Crystal record: W2GeSi (Fm-3m)

This crystal was modelled from Ru2GeSi (Fm-3m) by replacing Ru by W.

Method
The geometry is from r2SCAN (VASP, 500 eV cutoff) under symmetry constraints. Single-point runs followed with RPA@r2SCAN (VASP). Values from PBEsol (VASP) and the machine-learned potential MACE-MPA-0 follow a separate relaxation.

Computing times, on virtual CPUs of a shared Intel Xeon server
Method | k-points | One run
r2SCAN (VASP) | 11×11×11 | not given
r2SCAN (GPAW) | 11×11×11 | 94 s on 2 CPUs
PBEsol (VASP) | 11×11×11 | not given
SCAN+rVV10 (VASP) | 11×11×11 | not given
MS2 (VASP) | 11×11×11 | not given
RPA@r2SCAN (VASP) | n/a | not given
MACE-MPA-0 | n/a | under 1 s on 1 CPU
One run is the wall time to compute the 4-atom cell from scratch, at fixed geometry with those k-points, plus any analysis of its bands, orbitals and charges, which differs between methods. The RPA's time for a cell covers about twenty starts of its program, on the primitive cell and several k-meshes, which count as one run.

A machine-learned potential finds that this structure, once disturbed, distorts and gains at least 168 meV per atom. The RPA's numerical error is about 5 meV per atom in a crystal with a clear gap and 15 in one without, or at times three times that, so it doesn't resolve smaller differences. The Fermi velocity is from interpolated bands, which at times puts it 10 to 20% too low. The density of states is a broadened average over interpolated bands, and can be 20% or more from the value at the Fermi level itself.

Structure
data_W2GeSi
_symmetry_space_group_name_H-M 'Fm-3m'
_symmetry_Int_Tables_number 225
_cell_length_a 6.155
_cell_length_b 6.155
_cell_length_c 6.155
_cell_angle_alpha 90
_cell_angle_beta 90
_cell_angle_gamma 90
loop_
_atom_site_label
_atom_site_fract_x
_atom_site_fract_y
_atom_site_fract_z
Si1 0 0 0.5
Ge1 0 0 0
W1 0.25 0.25 0.25

Properties
Property | r2SCAN | PBEsol | RPA@r2SCAN | MACE-MPA-0
Formation energy (eV/atom) | 0.378 | 0.209 | 0.340 | 0.240
Volume per atom (Å³) | 14.57 | 14.45 | n/a | 14.96
Bulk modulus (GPa) | n/a | 237 | n/a | 244
Density of states at E_F (states/eV per atom) | 1.04 | 1.08 | n/a | n/a
Mean Fermi velocity (10⁵ m/s) | 4.4 | 4.2 | n/a | n/a

It has no band gap in r2SCAN, and the states at the Fermi level are mainly W d.

Stability
At 0 K, PBEsol finds no imaginary vibration at the zone centre. In r2SCAN it is unstable against its elements.